Relaxed structures: MnTe

In MnTe, every Te atom was replaced by S or Se. Each began in the structure of MnTe, and the atoms and the lattice relaxed within its symmetry.

MnTe (I-4m2), spin-polarized, relaxed in HSE06 (our DFT code):
{"group": "I-4m2", "cell": {"a": 4.528, "c": 6.329}, "sites": [["Mn", "2a", 0, 0, 0], ["Te", "2c", 0, 0.5, 0.25]]}

MnTe (I-4m2), spin-polarized, relaxed in LDA+U (VASP):
{"group": "I-4m2", "cell": {"a": 4.455, "c": 6.204}, "sites": [["Mn", "2a", 0, 0, 0], ["Te", "2c", 0, 0.5, 0.25]]}

MnTe (I-4m2), spin-polarized, relaxed in LAK (VASP):
{"group": "I-4m2", "cell": {"a": 4.575, "c": 6.36}, "sites": [["Mn", "2a", 0, 0, 0], ["Te", "2c", 0, 0.5, 0.25]]}

MnTe (I-4m2), spin-polarized, relaxed in LDA (CP2K):
{"group": "I-4m2", "cell": {"a": 4.349, "c": 6.023}, "sites": [["Mn", "2a", 0, 0, 0], ["Te", "2c", 0, 0.5, 0.25]]}

MnS (I-4m2), spin-polarized, relaxed in HSE06 (our DFT code):
{"group": "I-4m2", "cell": {"a": 3.997, "c": 5.55}, "sites": [["Mn", "2a", 0, 0, 0], ["S", "2c", 0, 0.5, 0.25]]}

MnS (I-4m2), spin-polarized, relaxed in PBEsol (GPAW):
{"group": "I-4m2", "cell": {"a": 3.844, "c": 5.221}, "sites": [["Mn", "2a", 0, 0, 0], ["S", "2c", 0, 0.5, 0.25]]}

MnSe (I-4m2), spin-polarized, relaxed in HSE06 (our DFT code):
{"group": "I-4m2", "cell": {"a": 4.201, "c": 5.849}, "sites": [["Mn", "2a", 0, 0, 0], ["Se", "2c", 0, 0.5, 0.25]]}

MnSe (I-4m2), spin-polarized, relaxed in LDA+U (VASP):
{"group": "I-4m2", "cell": {"a": 4.137, "c": 5.739}, "sites": [["Mn", "2a", 0, 0, 0], ["Se", "2c", 0, 0.5, 0.25]]}

MnSe (I-4m2), spin-polarized, relaxed in LAK (VASP):
{"group": "I-4m2", "cell": {"a": 4.232, "c": 5.862}, "sites": [["Mn", "2a", 0, 0, 0], ["Se", "2c", 0, 0.5, 0.25]]}

MnSe (I-4m2), spin-polarized, relaxed in LDA (CP2K):
{"group": "I-4m2", "cell": {"a": 4.024, "c": 5.548}, "sites": [["Mn", "2a", 0, 0, 0], ["Se", "2c", 0, 0.5, 0.25]]}
